Relaxed structures: Ti3PbO

In Ti3PbO, every Pb atom was replaced by Ge or Hf. Each began in the structure of Ti3PbO, and the atoms and the lattice relaxed within its symmetry.

Ti3PbO (Pm-3m), spin-polarized, relaxed in r2SCAN (our DFT code):
{"group": "Pm-3m", "cell": {"a": 4.254}, "sites": [["O", "1b", 0.5, 0.5, 0.5], ["Pb", "1a", 0, 0, 0], ["Ti", "3c", 0, 0.5, 0.5]]}

Ti3PbO (Pm-3m), spin-polarized, relaxed in LDA (VASP) (doubtful):
{"group": "Pm-3m", "cell": {"a": 4.149}, "sites": [["O", "1b", 0.5, 0.5, 0.5], ["Pb", "1a", 0, 0, 0], ["Ti", "3c", 0, 0.5, 0.5]]}

Ti3PbO (Pm-3m), spin-polarized, relaxed in r2SCAN+rVV10 (our DFT code):
{"group": "Pm-3m", "cell": {"a": 4.237}, "sites": [["O", "1b", 0.5, 0.5, 0.5], ["Pb", "1a", 0, 0, 0], ["Ti", "3c", 0, 0.5, 0.5]]}

Ti3PbO (Pm-3m), spin-polarized, relaxed in TM (VASP):
{"group": "Pm-3m", "cell": {"a": 4.231}, "sites": [["O", "1b", 0.5, 0.5, 0.5], ["Pb", "1a", 0, 0, 0], ["Ti", "3c", 0, 0.5, 0.5]]}

Ti3PbO (Pm-3m), spin-polarized, relaxed in HSE06 (our DFT code):
{"group": "Pm-3m", "cell": {"a": 4.264}, "sites": [["O", "1b", 0.5, 0.5, 0.5], ["Pb", "1a", 0, 0, 0], ["Ti", "3c", 0, 0.5, 0.5]]}

Ti3GeO (Pm-3m), spin-polarized, unstable to distortion according to a learned potential, relaxed in r2SCAN (our DFT code):
{"group": "Pm-3m", "cell": {"a": 4.094}, "sites": [["Ge", "1a", 0, 0, 0], ["O", "1b", 0.5, 0.5, 0.5], ["Ti", "3c", 0, 0.5, 0.5]]}

Ti3GeO (Pm-3m), spin-polarized, unstable to distortion according to a learned potential, relaxed in r2SCAN+rVV10 (our DFT code):
{"group": "Pm-3m", "cell": {"a": 4.083}, "sites": [["Ge", "1a", 0, 0, 0], ["O", "1b", 0.5, 0.5, 0.5], ["Ti", "3c", 0, 0.5, 0.5]]}

Ti3GeO (Pm-3m), spin-polarized, unstable to distortion according to a learned potential, relaxed in TM (VASP) (doubtful):
{"group": "Pm-3m", "cell": {"a": 4.089}, "sites": [["Ge", "1a", 0, 0, 0], ["O", "1b", 0.5, 0.5, 0.5], ["Ti", "3c", 0, 0.5, 0.5]]}

Ti3GeO (Pm-3m), spin-polarized, unstable to distortion according to a learned potential, relaxed in HSE06 (our DFT code) (doubtful):
{"group": "Pm-3m", "cell": {"a": 4.097}, "sites": [["Ge", "1a", 0, 0, 0], ["O", "1b", 0.5, 0.5, 0.5], ["Ti", "3c", 0, 0.5, 0.5]]}

Ti3HfO (Pm-3m), relaxed in PBEsol (our DFT code):
{"group": "Pm-3m", "cell": {"a": 4.18}, "sites": [["Hf", "1a", 0, 0, 0], ["O", "1b", 0.5, 0.5, 0.5], ["Ti", "3c", 0, 0.5, 0.5]]}

Ti3HfO (Pm-3m), relaxed in LDA (VASP):
{"group": "Pm-3m", "cell": {"a": 4.137}, "sites": [["Hf", "1a", 0, 0, 0], ["O", "1b", 0.5, 0.5, 0.5], ["Ti", "3c", 0, 0.5, 0.5]]}

Ti3HfO (Pm-3m), relaxed in r2SCAN+rVV10 (our DFT code):
{"group": "Pm-3m", "cell": {"a": 4.211}, "sites": [["Hf", "1a", 0, 0, 0], ["O", "1b", 0.5, 0.5, 0.5], ["Ti", "3c", 0, 0.5, 0.5]]}

Ti3HfO (Pm-3m), relaxed in TM (VASP):
{"group": "Pm-3m", "cell": {"a": 4.22}, "sites": [["Hf", "1a", 0, 0, 0], ["O", "1b", 0.5, 0.5, 0.5], ["Ti", "3c", 0, 0.5, 0.5]]}

Ti3HfO (Pm-3m), relaxed in HSE06 (our DFT code):
{"group": "Pm-3m", "cell": {"a": 4.219}, "sites": [["Hf", "1a", 0, 0, 0], ["O", "1b", 0.5, 0.5, 0.5], ["Ti", "3c", 0, 0.5, 0.5]]}

Ti3GeO (Pm-3m), held on the lattice of Ti3PbO, spin-polarized, relaxed in r2SCAN (our DFT code):
{"group": "Pm-3m", "cell": {"a": 4.254}, "sites": [["Ge", "1a", 0, 0, 0], ["O", "1b", 0.5, 0.5, 0.5], ["Ti", "3c", 0, 0.5, 0.5]]}

Ti3GeO (Pm-3m), held on the lattice of Ti3PbO, spin-polarized, relaxed in PBEsol (our DFT code):
{"group": "Pm-3m", "cell": {"a": 4.192}, "sites": [["Ge", "1a", 0, 0, 0], ["O", "1b", 0.5, 0.5, 0.5], ["Ti", "3c", 0, 0.5, 0.5]]}

Ti3GeO (Pm-3m), held on the lattice of Ti3PbO, spin-polarized, relaxed in r2SCAN+rVV10 (our DFT code):
{"group": "Pm-3m", "cell": {"a": 4.237}, "sites": [["Ge", "1a", 0, 0, 0], ["O", "1b", 0.5, 0.5, 0.5], ["Ti", "3c", 0, 0.5, 0.5]]}

Ti3GeO (Pm-3m), held on the lattice of Ti3PbO, spin-polarized, relaxed in TM (VASP) (doubtful):
{"group": "Pm-3m", "cell": {"a": 4.231}, "sites": [["Ge", "1a", 0, 0, 0], ["O", "1b", 0.5, 0.5, 0.5], ["Ti", "3c", 0, 0.5, 0.5]]}

Ti3GeO (Pm-3m), held on the lattice of Ti3PbO, spin-polarized, relaxed in HSE06 (our DFT code) (doubtful):
{"group": "Pm-3m", "cell": {"a": 4.265}, "sites": [["Ge", "1a", 0, 0, 0], ["O", "1b", 0.5, 0.5, 0.5], ["Ti", "3c", 0, 0.5, 0.5]]}
